Relaxed structures: Nb4ReMo

Hydrostatic pressure was applied to Nb4ReMo. The atoms and the lattice relaxed at each pressure.

Nb4ReMo (Cmmm), relaxed in PBEsol (VASP):
{"group": "Cmmm", "cell": {"a": 4.519, "b": 9.69, "c": 4.524}, "sites": [["Mo", "2c", 0, 0.5, 0.5], ["Nb", "4i", 0, 0.3382, 0], ["Nb", "4j", 0, 0.1613, 0.5], ["Re", "2a", 0, 0, 0]]}

Nb4ReMo (Cmmm), at 1.5 GPa, relaxed in r2SCAN (VASP):
{"group": "Cmmm", "cell": {"a": 4.542, "b": 9.772, "c": 4.544}, "sites": [["Mo", "2c", 0, 0.5, 0.5], ["Nb", "4i", 0, 0.339, 0], ["Nb", "4j", 0, 0.1604, 0.5], ["Re", "2a", 0, 0, 0]]}

Nb4ReMo (Cmmm), at 1.5 GPa, relaxed in PBEsol (VASP):
{"group": "Cmmm", "cell": {"a": 4.509, "b": 9.667, "c": 4.516}, "sites": [["Mo", "2c", 0, 0.5, 0.5], ["Nb", "4i", 0, 0.338, 0], ["Nb", "4j", 0, 0.1614, 0.5], ["Re", "2a", 0, 0, 0]]}

Nb4ReMo (Cmmm), at 3 GPa, relaxed in r2SCAN (VASP):
{"group": "Cmmm", "cell": {"a": 4.533, "b": 9.747, "c": 4.536}, "sites": [["Mo", "2c", 0, 0.5, 0.5], ["Nb", "4i", 0, 0.3388, 0], ["Nb", "4j", 0, 0.1606, 0.5], ["Re", "2a", 0, 0, 0]]}

Nb4ReMo (Cmmm), at 3 GPa, relaxed in PBEsol (VASP):
{"group": "Cmmm", "cell": {"a": 4.5, "b": 9.644, "c": 4.507}, "sites": [["Mo", "2c", 0, 0.5, 0.5], ["Nb", "4i", 0, 0.3379, 0], ["Nb", "4j", 0, 0.1615, 0.5], ["Re", "2a", 0, 0, 0]]}

Nb4ReMo (Cmmm), at 4.5 GPa, relaxed in r2SCAN (VASP):
{"group": "Cmmm", "cell": {"a": 4.524, "b": 9.722, "c": 4.527}, "sites": [["Mo", "2c", 0, 0.5, 0.5], ["Nb", "4i", 0, 0.3386, 0], ["Nb", "4j", 0, 0.1607, 0.5], ["Re", "2a", 0, 0, 0]]}

Nb4ReMo (Cmmm), at 4.5 GPa, relaxed in PBEsol (VASP):
{"group": "Cmmm", "cell": {"a": 4.492, "b": 9.623, "c": 4.498}, "sites": [["Mo", "2c", 0, 0.5, 0.5], ["Nb", "4i", 0, 0.3378, 0], ["Nb", "4j", 0, 0.1617, 0.5], ["Re", "2a", 0, 0, 0]]}

Nb4ReMo (Cmmm), at 6 GPa, relaxed in r2SCAN (VASP):
{"group": "Cmmm", "cell": {"a": 4.515, "b": 9.698, "c": 4.519}, "sites": [["Mo", "2c", 0, 0.5, 0.5], ["Nb", "4i", 0, 0.3385, 0], ["Nb", "4j", 0, 0.1609, 0.5], ["Re", "2a", 0, 0, 0]]}

Nb4ReMo (Cmmm), at 6 GPa, relaxed in PBEsol (VASP):
{"group": "Cmmm", "cell": {"a": 4.483, "b": 9.602, "c": 4.49}, "sites": [["Mo", "2c", 0, 0.5, 0.5], ["Nb", "4i", 0, 0.3377, 0], ["Nb", "4j", 0, 0.1618, 0.5], ["Re", "2a", 0, 0, 0]]}
